Co2Ir3Al4 (Pmmm)

Co2Ir3Al4 was derived from Co2Cu3Al4 (Pmmm; itself made from Al2Cu by substitution) by replacing Cu by Ir.

How was it computed?
VASP relaxed the cell in PBEsol, with PBE PAW potentials (Al, Co, Ir), a 500 eV cutoff, Gaussian smearing of 0.1 eV. That geometry also served for r2SCAN (VASP). A copy was also relaxed with the machine-learned potential PET-OMat-S.

Computing times, on virtual CPUs of a shared Intel Xeon server
Method | k-points | One run
PBEsol (VASP) | 8×8×4 | not given
r2SCAN (VASP) | 8×8×4 | not given
mBEEF (VASP) | 8×8×4 | not given
PET-OMat-S | n/a | under 1 s on 1 CPU
PBEsol+DMFT (w2dynamics) | 8×8×4 | 12 min on 8 CPUs
One run is the wall time to compute the 9-atom cell from scratch, at fixed geometry with those k-points, plus any analysis of its bands, orbitals and charges, which differs between methods. DMFT's k-points and times are for primitive cells, which can have fewer atoms, and one run covers its bands and all the iterations of its loop.

A machine-learned potential finds that this structure, once disturbed, distorts and gains at least 8 meV per atom. The density of states is a broadened average over interpolated bands, and can be 20% or more from the value at the Fermi level itself. Bulk Co2Ir3Al4 was computed with parallel spins. At its relaxed geometry under PBEsol, one antiparallel start ends about 110 meV per magnetic atom higher, and no other order was tried.

Where are the atoms?
The crystal is orthorhombic (Pmmm). Its primitive cell in extended XYZ format, in Å:
9
Lattice="4.1921 0 0 0 4.2039 0 0 0 8.2662" pbc="T T T"
Al 2.096 0 6.897
Al 2.096 0 1.369
Al 2.096 0 4.133
Al 0 2.102 4.133
Co 0 2.102 7.035
Co 0 2.102 1.231
Ir 0 0 5.53
Ir 0 0 0
Ir 0 0 2.737

What does the calculation predict?
Property | Method and value
Formation energy (eV/atom) | PBEsol gives −0.263, PET-OMat-S gives −0.319
Spin moment per atom (μB) | PBEsol gives 0.39, r2SCAN gives 0.51
Volume per atom (Å³) | PBEsol gives 16.19, PET-OMat-S gives 16.64
Density of states at E_F (states/eV per atom) | PBEsol gives 0.67, r2SCAN gives 0.48

It has no band gap in PBEsol, and the states at the Fermi level are mainly Co d and Ir d. Dynamical mean-field theory (PBEsol+DMFT in w2dynamics; U = 7.3 eV and J = 0.88 eV on Co d) describes the paramagnet at 600 K. Such results depend on U and J. The paramagnet is a metal whose quasiparticles are damped, so its mass enhancement is rough. It has a mass enhancement of 6.1 and unscreened d moments of up to 1.7 μB.

What is known of its stability?
At 0 K, PET-OMat-S finds it unstable, with imaginary vibration at the zone centre (down to 52i cm⁻¹).